Relaxed structures: MoRh4

In MoRh4, a fraction x of the Mo atoms was replaced by Ta. Every composition used one cell of 10 atoms with 2 of these sites, and the atoms and the lattice relaxed.

MoRh4 (I4/mmm), relaxed in r2SCAN+rVV10 (our DFT code):
{"group": "I4/mmm", "cell": {"a": 2.7, "c": 19.126}, "sites": [["Mo", "2a", 0, 0, 0], ["Rh", "4e", 0, 0, 0.2022], ["Rh", "4e", 0, 0, 0.4006]]}

MoRh4 (I4/mmm), relaxed in HISS (our DFT code):
{"group": "I4/mmm", "cell": {"a": 2.684, "c": 19.054}, "sites": [["Mo", "2a", 0, 0, 0], ["Rh", "4e", 0, 0, 0.2024], ["Rh", "4e", 0, 0, 0.4016]]}

MoRh4 (I4/mmm), relaxed in vdW-DF-cx (SIESTA):
{"group": "I4/mmm", "cell": {"a": 2.706, "c": 19.158}, "sites": [["Mo", "2a", 0, 0, 0], ["Rh", "4e", 0, 0, 0.2019], ["Rh", "4e", 0, 0, 0.4004]]}

TaMoRh8 (Cmmm), relaxed in PBEsol (our DFT code):
{"group": "Cmmm", "cell": {"a": 3.833, "b": 19.119, "c": 3.834}, "sites": [["Mo", "2c", 0, 0.5, 0.5], ["Rh", "4i", 0, 0.2024, 0], ["Rh", "4i", 0, 0.3987, 0], ["Rh", "4j", 0, 0.1015, 0.5], ["Rh", "4j", 0, 0.2976, 0.5], ["Ta", "2a", 0, 0, 0]]}

TaMoRh8 (Cmmm), relaxed in r2SCAN+rVV10 (our DFT code):
{"group": "Cmmm", "cell": {"a": 3.842, "b": 19.167, "c": 3.843}, "sites": [["Mo", "2c", 0, 0.5, 0.5], ["Rh", "4i", 0, 0.2025, 0], ["Rh", "4i", 0, 0.3989, 0], ["Rh", "4j", 0, 0.1013, 0.5], ["Rh", "4j", 0, 0.2976, 0.5], ["Ta", "2a", 0, 0, 0]]}

TaMoRh8 (Cmmm), relaxed in HSE06 (our DFT code):
{"group": "Cmmm", "cell": {"a": 3.836, "b": 19.142, "c": 3.836}, "sites": [["Mo", "2c", 0, 0.5, 0.5], ["Rh", "4i", 0, 0.2027, 0], ["Rh", "4i", 0, 0.3997, 0], ["Rh", "4j", 0, 0.1007, 0.5], ["Rh", "4j", 0, 0.2974, 0.5], ["Ta", "2a", 0, 0, 0]]}

TaMoRh8 (Cmmm), relaxed in HISS (our DFT code):
{"group": "Cmmm", "cell": {"a": 3.826, "b": 19.094, "c": 3.827}, "sites": [["Mo", "2c", 0, 0.5, 0.5], ["Rh", "4i", 0, 0.2028, 0], ["Rh", "4i", 0, 0.4001, 0], ["Rh", "4j", 0, 0.1004, 0.5], ["Rh", "4j", 0, 0.2974, 0.5], ["Ta", "2a", 0, 0, 0]]}

TaMoRh8 (Cmmm), relaxed in vdW-DF-cx (SIESTA):
{"group": "Cmmm", "cell": {"a": 3.85, "b": 19.193, "c": 3.851}, "sites": [["Mo", "2c", 0, 0.5, 0.5], ["Rh", "4i", 0, 0.2023, 0], ["Rh", "4i", 0, 0.3988, 0], ["Rh", "4j", 0, 0.1014, 0.5], ["Rh", "4j", 0, 0.2978, 0.5], ["Ta", "2a", 0, 0, 0]]}

TaRh4 (I4/mmm), relaxed in r2SCAN (our DFT code):
{"group": "I4/mmm", "cell": {"a": 2.747, "c": 19.214}, "sites": [["Rh", "4e", 0, 0, 0.2027], ["Rh", "4e", 0, 0, 0.3976], ["Ta", "2a", 0, 0, 0]]}

TaRh4 (I4/mmm), relaxed in PBEsol (our DFT code):
{"group": "I4/mmm", "cell": {"a": 2.731, "c": 19.123}, "sites": [["Rh", "4e", 0, 0, 0.2026], ["Rh", "4e", 0, 0, 0.3971], ["Ta", "2a", 0, 0, 0]]}

TaRh4 (I4/mmm), relaxed in r2SCAN+rVV10 (our DFT code):
{"group": "I4/mmm", "cell": {"a": 2.738, "c": 19.164}, "sites": [["Rh", "4e", 0, 0, 0.2027], ["Rh", "4e", 0, 0, 0.3974], ["Ta", "2a", 0, 0, 0]]}

TaRh4 (I4/mmm), relaxed in HISS (our DFT code):
{"group": "I4/mmm", "cell": {"a": 2.732, "c": 19.065}, "sites": [["Rh", "4e", 0, 0, 0.2029], ["Rh", "4e", 0, 0, 0.3987], ["Ta", "2a", 0, 0, 0]]}
